Hf2Co2SiGe3 (Amm2)

Hf2Co2SiGe3 was derived from ZrNiSi2 (Cmcm) by replacing Zr by Hf, then replacing 75% of the Si by Ge in an ordered pattern, then replacing Ni by Co.

Method
We optimised the atoms and lattice with plane-wave r2SCAN in our DFT code, keeping the symmetry. We then ran the hybrid HSE12s+SOC (our DFT code) on the result. For comparison we relaxed it with the hybrid HSE06 (our DFT code) and PBEsol (our DFT code).

Computing times, on virtual CPUs of a shared AMD EPYC server
Method | k-points | One run
r2SCAN (our DFT code) | 10×9×10 | 3.8 min on 1 CPU
PBEsol (our DFT code) | 10×9×10 | 3.7 min on 1 CPU
mBEEF (VASP) | 10×9×10 | not given
r2SCAN+rVV10 (our DFT code) | 10×9×10 | 2.3 min on 1 CPU
HSE12s+SOC (our DFT code) | 8×7×8 | 10 min on 16 CPUs
HSE06 (our DFT code) | 8×7×8 | 1.7 min on 8 CPUs
One run is the wall time to compute the 8-atom cell from scratch, at fixed geometry with those k-points, plus any analysis of its bands, orbitals and charges, which differs between methods.

The properties listed below are for a state with no moment on Co. HSE06 tends to make a metal's bands too wide and its moments too large, so a GGA is often nearer to measurement. HSE12s+SOC tends to make a metal's bands too wide and its moments too large, so a GGA is often nearer to measurement. HSE12s is a refit of the screened hybrid HSE06, with more exact exchange of half the range. The density of states is a broadened average over interpolated bands, and can be 20% or more from the value at the Fermi level itself.

Structure
The crystal is orthorhombic (Amm2). Its primitive cell in POSCAR format:
Hf2Co2SiGe3
1.0
3.7956 0 0
0 0 4.0855
-1.8977 -7.8943 0
Ge Si Co Hf
3 1 2 2
Direct
0.5376 0.75 0.0751
0.2554 0.75 0.5107
0.746 0.25 0.492
0.4604 0.25 0.9208
0.6763 0.75 0.3525
0.3271 0.25 0.6541
0.8962 0.75 0.7923
0.1012 0.25 0.2024

Properties
Property | r2SCAN | HSE06 | PBEsol | HSE12s+SOC
Formation energy (eV/atom) | −0.325 | −0.295 | −0.460 | n/a
Volume per atom (Å³) | 15.30 | 15.24 | 15.13 | n/a
Density of states at E_F (states/eV per atom) | 0.41 | 0.31 | 0.45 | 0.32

It has no band gap in r2SCAN, and the states at the Fermi level are mainly Hf d and Co d. It has none in HSE12s+SOC or HSE06 either.

Stability
At 0 K, the machine-learned potential PET-OMat-S finds no imaginary vibration in a supercell of 32 atoms.